Relaxed structures: PdPb2

Hydrostatic pressure was applied to PdPb2. The atoms and the lattice relaxed at each pressure.

PdPb2 (I4/mcm), relaxed in PBE (CP2K):
{"group": "I4/mcm", "cell": {"a": 7.092, "c": 5.979}, "sites": [["Pb", "8h", 0.1626, 0.3374, 0], ["Pd", "4a", 0, 0, 0.25]]}

PdPb2 (I4/mcm), at 0.5 GPa, relaxed in PBEsol (VASP):
{"group": "I4/mcm", "cell": {"a": 6.863, "c": 5.805}, "sites": [["Pb", "8h", 0.1625, 0.3375, 0], ["Pd", "4a", 0, 0, 0.25]]}

PdPb2 (I4/mcm), at 0.5 GPa, relaxed in r2SCAN (VASP):
{"group": "I4/mcm", "cell": {"a": 6.9, "c": 5.881}, "sites": [["Pb", "8h", 0.163, 0.337, 0], ["Pd", "4a", 0, 0, 0.25]]}

PdPb2 (I4/mcm), at 0.5 GPa, relaxed in PBE (CP2K):
{"group": "I4/mcm", "cell": {"a": 7.074, "c": 5.963}, "sites": [["Pb", "8h", 0.1624, 0.3376, 0], ["Pd", "4a", 0, 0, 0.25]]}

PdPb2 (I4/mcm), at 1 GPa, relaxed in PBEsol (VASP):
{"group": "I4/mcm", "cell": {"a": 6.85, "c": 5.792}, "sites": [["Pb", "8h", 0.1624, 0.3376, 0], ["Pd", "4a", 0, 0, 0.25]]}

PdPb2 (I4/mcm), at 1 GPa, relaxed in r2SCAN (VASP):
{"group": "I4/mcm", "cell": {"a": 6.886, "c": 5.868}, "sites": [["Pb", "8h", 0.1629, 0.3371, 0], ["Pd", "4a", 0, 0, 0.25]]}

PdPb2 (I4/mcm), at 1 GPa, relaxed in PBE (CP2K):
{"group": "I4/mcm", "cell": {"a": 7.057, "c": 5.947}, "sites": [["Pb", "8h", 0.1622, 0.3378, 0], ["Pd", "4a", 0, 0, 0.25]]}

PdPb2 (I4/mcm), at 1.5 GPa, relaxed in PBEsol (VASP):
{"group": "I4/mcm", "cell": {"a": 6.838, "c": 5.779}, "sites": [["Pb", "8h", 0.1623, 0.3377, 0], ["Pd", "4a", 0, 0, 0.25]]}

PdPb2 (I4/mcm), at 1.5 GPa, relaxed in r2SCAN (VASP):
{"group": "I4/mcm", "cell": {"a": 6.873, "c": 5.854}, "sites": [["Pb", "8h", 0.1627, 0.3373, 0], ["Pd", "4a", 0, 0, 0.25]]}

PdPb2 (I4/mcm), at 1.5 GPa, relaxed in PBE (CP2K):
{"group": "I4/mcm", "cell": {"a": 7.04, "c": 5.933}, "sites": [["Pb", "8h", 0.1621, 0.3379, 0], ["Pd", "4a", 0, 0, 0.25]]}
